Relaxed structures: RhIn

In RhIn, one In atom in 16 was replaced by Mg, Ga or Pb. All runs used one cell of 32 atoms, in which the atoms and the lattice relaxed.

RhIn (Pm-3m), relaxed in r2SCAN+SOC:
{"group": "Pm-3m", "cell": {"a": 3.204}, "sites": [["In", "1b", 0.5, 0.5, 0.5], ["Rh", "1a", 0, 0, 0]]}

RhIn (Pm-3m), relaxed in HSE06:
{"group": "Pm-3m", "cell": {"a": 3.198}, "sites": [["In", "1b", 0.5, 0.5, 0.5], ["Rh", "1a", 0, 0, 0]]}

Mg substituting for In in RhIn (Pm-3m), 1 in 16, relaxed in r2SCAN:
{"group": "Fm-3m", "cell": {"a": 12.79}, "sites": [["In", "4b", 0, 0, 0.5], ["In", "8c", 0.25, 0.25, 0.25], ["In", "24d", 0, 0.25, 0.25], ["In", "24e", 0, 0, 0.2468], ["Mg", "4a", 0, 0, 0], ["Rh", "32f", 0.1246, 0.1246, 0.3754], ["Rh", "32f", 0.1256, 0.1256, 0.1256]]}

Mg substituting for In in RhIn (Pm-3m), 1 in 16, relaxed in PBEsol:
{"group": "Fm-3m", "cell": {"a": 12.731}, "sites": [["In", "4b", 0, 0, 0.5], ["In", "8c", 0.25, 0.25, 0.25], ["In", "24d", 0, 0.25, 0.25], ["In", "24e", 0, 0, 0.2469], ["Mg", "4a", 0, 0, 0], ["Rh", "32f", 0.1245, 0.1245, 0.3755], ["Rh", "32f", 0.1257, 0.1257, 0.1257]]}

Mg substituting for In in RhIn (Pm-3m), 1 in 16, relaxed in r2SCAN+SOC:
{"group": "Fm-3m", "cell": {"a": 12.79}, "sites": [["In", "4b", 0, 0, 0.5], ["In", "8c", 0.25, 0.25, 0.25], ["In", "24d", 0, 0.25, 0.25], ["In", "24e", 0, 0, 0.2468], ["Mg", "4a", 0, 0, 0], ["Rh", "32f", 0.1246, 0.1246, 0.3754], ["Rh", "32f", 0.1256, 0.1256, 0.1256]]}

Mg substituting for In in RhIn (Pm-3m), 1 in 16, relaxed in HSE06:
{"group": "Fm-3m", "cell": {"a": 12.764}, "sites": [["In", "4b", 0, 0, 0.5], ["In", "8c", 0.25, 0.25, 0.25], ["In", "24d", 0, 0.25, 0.25], ["In", "24e", 0, 0, 0.2469], ["Mg", "4a", 0, 0, 0], ["Rh", "32f", 0.1246, 0.1246, 0.3754], ["Rh", "32f", 0.1255, 0.1255, 0.1255]]}

Ga substituting for In in RhIn (Pm-3m), 1 in 16, relaxed in r2SCAN:
{"group": "Fm-3m", "cell": {"a": 12.773}, "sites": [["Ga", "4a", 0, 0, 0], ["In", "4b", 0, 0, 0.5], ["In", "8c", 0.25, 0.25, 0.25], ["In", "24d", 0, 0.25, 0.25], ["In", "24e", 0, 0, 0.2502], ["Rh", "32f", 0.1216, 0.1216, 0.1216], ["Rh", "32f", 0.1255, 0.1255, 0.3745]]}

Ga substituting for In in RhIn (Pm-3m), 1 in 16, relaxed in PBEsol:
{"group": "Fm-3m", "cell": {"a": 12.714}, "sites": [["Ga", "4a", 0, 0, 0], ["In", "4b", 0, 0, 0.5], ["In", "8c", 0.25, 0.25, 0.25], ["In", "24d", 0, 0.25, 0.25], ["In", "24e", 0, 0, 0.2504], ["Rh", "32f", 0.1216, 0.1216, 0.1216], ["Rh", "32f", 0.1256, 0.1256, 0.3744]]}

Ga substituting for In in RhIn (Pm-3m), 1 in 16, relaxed in r2SCAN+SOC:
{"group": "Fm-3m", "cell": {"a": 12.772}, "sites": [["Ga", "4a", 0, 0, 0], ["In", "4b", 0, 0, 0.5], ["In", "8c", 0.25, 0.25, 0.25], ["In", "24d", 0, 0.25, 0.25], ["In", "24e", 0, 0, 0.2502], ["Rh", "32f", 0.1216, 0.1216, 0.1216], ["Rh", "32f", 0.1255, 0.1255, 0.3745]]}

Ga substituting for In in RhIn (Pm-3m), 1 in 16, relaxed in HSE06:
{"group": "Fm-3m", "cell": {"a": 12.746}, "sites": [["Ga", "4a", 0, 0, 0], ["In", "4b", 0, 0, 0.5], ["In", "8c", 0.25, 0.25, 0.25], ["In", "24d", 0, 0.25, 0.25], ["In", "24e", 0, 0, 0.2501], ["Rh", "32f", 0.1218, 0.1218, 0.1218], ["Rh", "32f", 0.1255, 0.1255, 0.3745]]}

Pb substituting for In in RhIn (Pm-3m), 1 in 16, relaxed in r2SCAN:
{"group": "Fm-3m", "cell": {"a": 12.849}, "sites": [["In", "4b", 0, 0, 0.5], ["In", "8c", 0.25, 0.25, 0.25], ["In", "24d", 0, 0.25, 0.25], ["In", "24e", 0, 0, 0.2527], ["Pb", "4a", 0, 0, 0], ["Rh", "32f", 0.125, 0.125, 0.125], ["Rh", "32f", 0.1253, 0.1253, 0.3747]]}

Pb substituting for In in RhIn (Pm-3m), 1 in 16, relaxed in PBEsol:
{"group": "Fm-3m", "cell": {"a": 12.79}, "sites": [["In", "4b", 0, 0, 0.5], ["In", "8c", 0.25, 0.25, 0.25], ["In", "24d", 0, 0.25, 0.25], ["In", "24e", 0, 0, 0.2525], ["Pb", "4a", 0, 0, 0], ["Rh", "32f", 0.1251, 0.1251, 0.1251], ["Rh", "32f", 0.1253, 0.1253, 0.3747]]}

Pb substituting for In in RhIn (Pm-3m), 1 in 16, relaxed in r2SCAN+SOC:
{"group": "Fm-3m", "cell": {"a": 12.847}, "sites": [["In", "4b", 0, 0, 0.5], ["In", "8c", 0.25, 0.25, 0.25], ["In", "24d", 0, 0.25, 0.25], ["In", "24e", 0, 0, 0.2527], ["Pb", "4a", 0, 0, 0], ["Rh", "32f", 0.1249, 0.1249, 0.1249], ["Rh", "32f", 0.1253, 0.1253, 0.3747]]}

Pb substituting for In in RhIn (Pm-3m), 1 in 16, relaxed in HSE06:
{"group": "Fm-3m", "cell": {"a": 12.818}, "sites": [["In", "4b", 0, 0, 0.5], ["In", "8c", 0.25, 0.25, 0.25], ["In", "24d", 0, 0.25, 0.25], ["In", "24e", 0, 0, 0.2527], ["Pb", "4a", 0, 0, 0], ["Rh", "32f", 0.1248, 0.1248, 0.1248], ["Rh", "32f", 0.1253, 0.1253, 0.3747]]}
